Hexagonal IrCo9 from first principles

The starting structure is that of Co (P6_3/mmc), with 1/10 of the Co replaced by Ir in one ordered arrangement.

The geometry is from PBEsol (our DFT code, 420 eV cutoff) under symmetry constraints. Single-point runs followed with LDA (GPAW). Values from the machine-learned potential SevenNet-0 and the hybrid HISS (our DFT code) follow a separate relaxation.

Computing times, on virtual CPUs of a shared Intel Xeon server
Method | k-points | One run
PBEsol (our DFT code) | 16×16×2 | 2.9 min on 2 CPUs
LDA (GPAW) | 16×16×2 | not given
HISS (our DFT code) | 15×15×2 | 2.7 min on 16 CPUs
HSE06 (our DFT code) | 15×15×2 | 2.4 min on 16 CPUs
SevenNet-0 | n/a | under 1 s on 1 CPU
PBEsol+DMFT (w2dynamics) | 20×20×2 | not given
One run is the wall time to compute the 10-atom cell from scratch, at fixed geometry with those k-points, plus any analysis of its bands, orbitals and charges, which differs between methods. DMFT's k-points and times are for primitive cells, which can have fewer atoms, and one run covers its bands and all the iterations of its loop.

HISS tends to make a metal's bands too wide and its moments too large, so a GGA is often nearer to measurement. HISS is a doubly range-separated hybrid on PBE, with exact exchange only at middle range. The density of states is a broadened average over interpolated bands, and can be 20% or more from the value at the Fermi level itself. Bulk IrCo9 was computed with parallel spins. At its relaxed geometry under PBEsol, one antiparallel start ends within 15 meV per magnetic atom, so the true order is left open. A review of the runs doubts the density of states from HISS (our DFT code) and HSE06 (our DFT code), as the run may have ended in a false, metastable or unconverged electronic or spin state.

data_IrCo9
_symmetry_space_group_name_H-M 'P-6m2'
_symmetry_Int_Tables_number 187
_cell_length_a 2.518
_cell_length_b 2.518
_cell_length_c 19.912
_cell_angle_alpha 90
_cell_angle_beta 90
_cell_angle_gamma 120
loop_
_atom_site_label
_atom_site_fract_x
_atom_site_fract_y
_atom_site_fract_z
Co1 0 0 0.1075
Co2 0.6667 0.3333 0.2049
Co3 0 0 0.3036
Co4 0.6667 0.3333 0.4017
Co5 0 0 0.5
Ir1 0.6667 0.3333 0

At 0 K, PBEsol finds no imaginary vibration at the zone centre. In PBEsol it is unstable against its elements.

Property | Method and value
Formation energy (eV/atom) | PBEsol gives 0.054, SevenNet-0 gives 0.035
Bulk modulus (GPa) | SevenNet-0 gives 197
Density of states within 0.4 eV of E_F (states/eV per atom) | PBEsol gives 1.07, HISS gives 0.27, LDA gives 1.17